Crystal record: ScSi2VO8 (I-4m2)

ScSi2VO8 was built from InSi2VO8 (I-4m2; itself made from ZrSiO4 by substitution) by replacing In by Sc.

PBE: plane-wave DFT (ABINIT), gave the structure
PBEsol0: hybrid DFT (VASP), at the PBE geometry
SevenNet-l3i5: machine-learned potential, relaxed for itself
mBJ: DFT with a model potential (VASP), at the PBE geometry

Computing times, on virtual CPUs of a shared server
Method | k-points | One run
PBE (ABINIT) | 5×5×5 | 3.7 min on 16 CPUs
mBJ (VASP) | 5×5×5 | not given
PBEsol0 (VASP) | 3×3×3 | not given
SevenNet-l3i5 | n/a | 1.8 s on 1 CPU
One run is the wall time to compute the 12-atom cell from scratch, at fixed geometry with those k-points, plus any analysis of its bands, orbitals and charges, which differs between methods.

In PBE, the conduction edge lies off the points of symmetry and was only roughly located, which at times puts the electron mass 10% or more off.

data_ScSi2VO8
_symmetry_space_group_name_H-M 'I-4m2'
_symmetry_Int_Tables_number 119
_cell_length_a 6.418
_cell_length_b 6.418
_cell_length_c 5.903
_cell_angle_alpha 90
_cell_angle_beta 90
_cell_angle_gamma 90
loop_
_atom_site_label
_atom_site_fract_x
_atom_site_fract_y
_atom_site_fract_z
O1 0.1977 0 0.3227
O2 0 0.319 0.0576
Si1 0 0 0.5
Si2 0 0.5 0.25
V1 0.5 0 0.25
Sc1 0 0 0

Sc has 8 O at 2.08 to 2.29 Å; V has 8 O at 1.99 to 2.16 Å; Si has 4 O at 1.62 to 1.64 Å.

Property | Method and value
Band gap (eV) | PBE gives 1.05, PBEsol0 gives 3.06, mBJ gives 1.70
Formation energy (eV/atom) | PBE gives −2.560
Volume per atom (Å³) | PBE gives 10.13, SevenNet-l3i5 gives 10.33
Harmonic-mean electron mass (m_e) | PBE gives 2.585
Harmonic-mean hole mass (m_e) | PBE gives 2.28, mBJ gives 2.58

In PBE the gap is indirect; the valence edge is mainly O p; the conduction edge is mainly V d and O p.

At 0 K, SevenNet-l3i5 finds it unstable, with imaginary vibration at the zone centre (down to 138i cm⁻¹).